Relaxed structures: TiMo6

One point defect at a time was put into TiMo6: Mo vacancy (next to 8 Mo); C interstitial. The perfect cell has 28 atoms. Its lattice was held, and the atoms relaxed.

TiMo6 (P-1), relaxed in r2SCAN:
{"group": "P-1", "cell": {"a": 2.751, "b": 4.439, "c": 9.285, "alpha": 103.83, "beta": 95.85, "gamma": 90.0}, "sites": [["Mo", "2i", 0.0632, 0.8568, 0.7139], ["Mo", "2i", 0.202, 0.5717, 0.1435], ["Mo", "2i", 0.3564, 0.2844, 0.569], ["Ti", "1d", 0.5, 0, 0]]}

TiMo6 (P-1), relaxed in PBEsol:
{"group": "P-1", "cell": {"a": 2.726, "b": 4.412, "c": 9.226, "alpha": 103.83, "beta": 95.82, "gamma": 90.0}, "sites": [["Mo", "2i", 0.0637, 0.8572, 0.7141], ["Mo", "2i", 0.2051, 0.5716, 0.1433], ["Mo", "2i", 0.356, 0.2848, 0.5694], ["Ti", "1d", 0.5, 0, 0]]}

A neutral Mo vacancy (next to 8 Mo) in TiMo6 (P-1), 28-atom cell, relaxed in r2SCAN:
27
Lattice="0.562 -4.4392 -5.4741 0.562 4.4392 -5.4741 8.7351 -2.2196 2.7111" pbc="T T T"
Mo 3.464 -0.001 -8.39
Mo 7.249 -2.232 -8.067
Mo 2.075 -2.218 -7.657
Mo 5.868 0.001 -7.219
Ti 9.716 -2.234 -6.877
Mo 4.559 -2.207 -6.447
Mo 8.303 0.002 -6.055
Mo 3.174 0.006 -5.63
Mo 6.979 -2.204 -5.313
Mo 1.798 -2.214 -4.92
Mo 1.811 2.21 -4.929
Mo 5.59 -4.441 -4.508
Ti 9.417 -2.206 -4.141
Ti 0.426 0.013 -4.118
Mo 4.287 -2.204 -3.735
Mo 4.289 2.203 -3.727
Mo 8.062 -4.44 -3.315
Mo 8.017 0.004 -3.328
Mo 2.912 -0.002 -2.917
Mo 6.682 -2.205 -2.594
Mo 1.516 -2.223 -2.191
Mo 5.316 0 -1.774
Ti 0.145 -0.01 -1.379
Mo 4.001 -2.235 -0.973
Mo 7.763 -0.001 -0.584
Mo 2.594 -0.004 -0.178
Mo 6.421 -2.232 0.161

A neutral Mo vacancy (next to 8 Mo) in TiMo6 (P-1), 28-atom cell, relaxed in PBEsol:
27
Lattice="0.5559 -4.4123 -5.4232 0.5559 4.4123 -5.4232 8.6804 -2.2062 2.6901" pbc="T T T"
Mo 3.438 -0.001 -8.311
Mo 7.201 -2.215 -7.985
Mo 2.055 -2.205 -7.579
Mo 5.833 0 -7.147
Ti 9.65 -2.217 -6.808
Mo 4.523 -2.197 -6.389
Mo 8.253 0.003 -6.001
Mo 3.154 0.005 -5.582
Mo 6.932 -2.188 -5.257
Mo 1.783 -2.201 -4.867
Mo 1.794 2.198 -4.873
Mo 5.554 -4.414 -4.465
Ti 9.356 -2.192 -4.097
Ti 0.42 0.01 -4.079
Mo 4.254 -2.19 -3.698
Mo 4.256 2.188 -3.69
Mo 8.011 -4.412 -3.289
Mo 7.968 0.003 -3.299
Mo 2.889 -0.002 -2.893
Mo 6.639 -2.195 -2.563
Mo 1.501 -2.209 -2.161
Mo 5.284 0 -1.761
Ti 0.143 -0.01 -1.366
Mo 3.971 -2.219 -0.963
Mo 7.714 -0.001 -0.584
Mo 2.575 -0.004 -0.177
Mo 6.379 -2.221 0.165

A neutral C interstitial in TiMo6 (P-1), 28-atom cell, relaxed in r2SCAN:
29
Lattice="0.562 -4.4392 -5.4741 0.562 4.4392 -5.4741 8.7351 -2.2196 2.7111" pbc="T T T"
Ti 1.031 -0.002 -9.64
Mo 3.478 0.002 -8.421
Mo 7.298 -2.219 -7.997
Mo 2.134 -2.213 -7.697
Mo 5.91 0.006 -7.249
Ti 0.742 -0.001 -6.957
Mo 4.592 -2.219 -6.47
Mo 8.399 0.054 -6.088
Mo 3.236 -0.004 -5.706
Mo 7.02 -2.22 -5.34
Mo 1.872 -2.269 -4.983
Mo 1.862 2.27 -4.983
Mo 5.615 -4.391 -4.488
Mo 5.635 -0.05 -4.491
Ti 0.773 0.001 -4.318
Mo 4.306 -2.222 -3.74
Mo 4.262 2.222 -3.7
Mo 8.109 -4.443 -3.356
Mo 8.112 0.003 -3.359
Mo 2.969 0 -2.926
Mo 6.806 -2.218 -2.551
Mo 1.571 -2.226 -2.238
Mo 5.347 -0.007 -1.771
Ti 0.155 0.001 -1.483
Mo 3.988 -2.221 -1.029
C 7.848 -2.22 -0.659
Mo 7.833 -0.053 -0.609
Mo 2.634 0.003 -0.207
Mo 6.178 -2.217 0.322

A neutral C interstitial in TiMo6 (P-1), 28-atom cell, relaxed in PBEsol:
29
Lattice="0.5559 -4.4123 -5.4232 0.5559 4.4123 -5.4232 8.6804 -2.2062 2.6901" pbc="T T T"
Ti 1.019 -0.002 -9.545
Mo 3.449 0.003 -8.345
Mo 7.252 -2.206 -7.913
Mo 2.115 -2.202 -7.62
Mo 5.869 0.007 -7.179
Ti 0.734 -0.002 -6.896
Mo 4.557 -2.207 -6.407
Mo 8.345 0.059 -6.035
Mo 3.213 -0.003 -5.656
Mo 6.974 -2.207 -5.284
Mo 1.853 -2.257 -4.931
Mo 1.845 2.258 -4.931
Mo 5.579 -4.362 -4.443
Mo 5.599 -0.052 -4.446
Ti 0.774 0 -4.287
Mo 4.272 -2.209 -3.703
Mo 4.231 2.209 -3.662
Mo 8.057 -4.416 -3.328
Mo 8.06 0.003 -3.329
Mo 2.948 -0.001 -2.9
Mo 6.76 -2.205 -2.522
Mo 1.557 -2.21 -2.21
Mo 5.314 -0.008 -1.751
Ti 0.154 0.001 -1.466
Mo 3.956 -2.206 -1.018
C 7.803 -2.206 -0.652
Mo 7.785 -0.058 -0.607
Mo 2.615 0.003 -0.204
Mo 6.136 -2.203 0.325
